Crystal record: K2Mg2PSb (P3m1)

This crystal was built from K2Sn2PSb (P3m1; itself made from NaSnSb by substitution) by replacing Sn by Mg.

Structure relaxed by PBE in the program VASP. Also run on that structure: the hybrid HSE06 (VASP) and r2SCAN (GPAW). Relaxed separately: the machine-learned potential PET-MAD-S 1.6.

Computing times, on virtual CPUs of a shared server
Method | k-points | One run
PBE (VASP) | 7×7×2 | not given
r2SCAN (GPAW) | 7×7×2 | 15 min on 2 CPUs
HSE06 (VASP) | 4×4×1 | not given
PET-MAD-S 1.6 | n/a | under 1 s on 1 CPU
One run is the wall time to compute the 6-atom cell from scratch, at fixed geometry with those k-points, plus any analysis of its bands, orbitals and charges, which differs between methods.

The cell's proportions changed by 23% as it relaxed. The formation energy's elemental references include orthorhombic P.

The crystal is trigonal (P3m1). Its primitive cell in POSCAR format:
K2Mg2PSb
1.0
4.6269 0 0
-2.3134 4.007 0
0 0 11.5335
P K Mg Sb
1 2 2 1
Direct
0.6667 0.3333 0.2207
0.3333 0.6667 0.0301
0.6667 0.3333 0.5105
0 0 0.2399
0 0 0.7502
0.3333 0.6667 0.7176

Property | Method and value
Band gap (eV) | PBE gives 0.08, HSE06 gives 0.68, r2SCAN gives 0.44
Formation energy (eV/atom) | PBE gives −0.394, PET-MAD-S 1.6 gives −0.534
Volume per atom (Å³) | PBE gives 35.64, PET-MAD-S 1.6 gives 34.83
Bulk modulus (GPa) | PBE gives 21, PET-MAD-S 1.6 gives 23
Shear modulus (GPa) | PBE gives 8, PET-MAD-S 1.6 gives 12
Highest TO phonon at Γ (cm⁻¹) | PBE gives 305, PET-MAD-S 1.6 gives 315

The PBE gap is so narrow that the bands may be crossed or inverted.

At 0 K, PBE finds no imaginary vibration at the zone centre.